Relaxed structures: MgTi11Si8

Biaxial strain was applied to MgTi11Si8 in the (001) plane. Positive strain is tensile. The atoms and the rest of the lattice relaxed, so that the only stress is the imposed one.

MgTi11Si8 (P4/m), -1.6% biaxial strain in the (001) plane, relaxed in PBE (GPAW):
{"group": "P4/m", "cell": {"a": 6.601, "c": 6.98}, "sites": [["Mg", "1c", 0.5, 0.5, 0], ["Si", "4j", 0.1212, 0.6299, 0], ["Si", "4k", 0.1293, 0.6272, 0.5], ["Ti", "1a", 0, 0, 0], ["Ti", "1b", 0, 0, 0.5], ["Ti", "1d", 0.5, 0.5, 0.5], ["Ti", "8l", 0.1687, 0.3257, 0.2515]]}

MgTi11Si8 (P4/m), -0.8% biaxial strain in the (001) plane, relaxed in PBE (GPAW):
{"group": "P4/m", "cell": {"a": 6.655, "c": 6.918}, "sites": [["Mg", "1c", 0.5, 0.5, 0], ["Si", "4j", 0.1209, 0.6297, 0], ["Si", "4k", 0.129, 0.6269, 0.5], ["Ti", "1a", 0, 0, 0], ["Ti", "1b", 0, 0, 0.5], ["Ti", "1d", 0.5, 0.5, 0.5], ["Ti", "8l", 0.1688, 0.3252, 0.2513]]}

MgTi11Si8 (P4/m), +0.8% biaxial strain in the (001) plane, relaxed in PBE (GPAW):
{"group": "P4/m", "cell": {"a": 6.762, "c": 6.806}, "sites": [["Mg", "1c", 0.5, 0.5, 0], ["Si", "4j", 0.1202, 0.6292, 0], ["Si", "4k", 0.1284, 0.6261, 0.5], ["Ti", "1a", 0, 0, 0], ["Ti", "1b", 0, 0, 0.5], ["Ti", "1d", 0.5, 0.5, 0.5], ["Ti", "8l", 0.1691, 0.3246, 0.2511]]}

MgTi11Si8 (P4/m), +1.6% biaxial strain in the (001) plane, relaxed in PBE (GPAW):
{"group": "P4/m", "cell": {"a": 6.816, "c": 6.748}, "sites": [["Mg", "1c", 0.5, 0.5, 0], ["Si", "4j", 0.1198, 0.6288, 0], ["Si", "4k", 0.1281, 0.6257, 0.5], ["Ti", "1a", 0, 0, 0], ["Ti", "1b", 0, 0, 0.5], ["Ti", "1d", 0.5, 0.5, 0.5], ["Ti", "8l", 0.1693, 0.3246, 0.2509]]}

MgTi11Si8 (P4/m), +1.6% biaxial strain in the (001) plane, other dimensions held, relaxed in PBE (GPAW):
{"group": "P4/m", "cell": {"a": 6.816, "c": 6.862}, "sites": [["Mg", "1c", 0.5, 0.5, 0], ["Si", "4j", 0.1197, 0.6294, 0], ["Si", "4k", 0.1286, 0.6262, 0.5], ["Ti", "1a", 0, 0, 0], ["Ti", "1b", 0, 0, 0.5], ["Ti", "1d", 0.5, 0.5, 0.5], ["Ti", "8l", 0.1686, 0.3245, 0.2512]]}
